Ba3PtAu8 (R-3m)

This crystal was derived from Ca3PtPd8 (R-3m) by replacing Ca by Ba, then replacing Pd by Au.

How was it computed?
The geometry is from r2SCAN (our DFT code, 500 eV cutoff) under symmetry constraints. Values from the hybrid HSE06 (our DFT code), PBEsol (our DFT code) and the machine-learned potential PET-OMat-S follow a separate relaxation.

Computing times, on virtual CPUs of a shared AMD EPYC server
Method | k-points | One run
r2SCAN (our DFT code) | 6×6×6 | 98 s on 1 CPU
r2SCAN (VASP) | 6×6×6 | not given
PBEsol (our DFT code) | 6×6×6 | 80 s on 1 CPU
MS1 (VASP) | 6×6×6 | not given
r2SCAN+SOC (our DFT code) | 6×6×6 | 61 s on 4 CPUs
HSE06 (our DFT code) | 6×6×6 | 39 s on 16 CPUs
PET-OMat-S | n/a | under 1 s on 1 CPU
One run is the wall time to compute the 12-atom cell from scratch, at fixed geometry with those k-points, plus any analysis of its bands, orbitals and charges, which differs between methods.

HSE06 tends to make a metal's bands too wide and its moments too large, so a GGA is often nearer to measurement. The density of states is a broadened average over interpolated bands, and can be 20% or more from the value at the Fermi level itself.

Where are the atoms?
data_Ba3PtAu8
_symmetry_space_group_name_H-M 'R-3m'
_symmetry_Int_Tables_number 166
_cell_length_a 5.75
_cell_length_b 5.75
_cell_length_c 28.821
_cell_angle_alpha 90
_cell_angle_beta 90
_cell_angle_gamma 120
loop_
_atom_site_label
_atom_site_fract_x
_atom_site_fract_y
_atom_site_fract_z
Ba1 0 0 0
Ba2 0 0 0.1443
Au1 0 0 0.3317
Au2 0.0025 0.5013 0.0827
Pt1 0 0 0.5

What does the calculation predict?
Property | Method and value
Formation energy (eV/atom) | r2SCAN gives −0.570, HSE06 gives −0.519, PBEsol gives −0.519, PET-OMat-S gives −0.522
Volume per atom (Å³) | r2SCAN gives 22.92, HSE06 gives 23.03, PBEsol gives 21.98, PET-OMat-S gives 23.65
Bulk modulus (GPa) | PET-OMat-S gives 73
Density of states within 0.4 eV of E_F (states/eV per atom) | r2SCAN gives 0.45, HSE06 gives 0.38, PBEsol gives 0.46

It has no band gap in r2SCAN. It has none in HSE06 either.

What is known of its stability?
At 0 K, PET-OMat-S finds no imaginary vibration in a supercell of 48 atoms.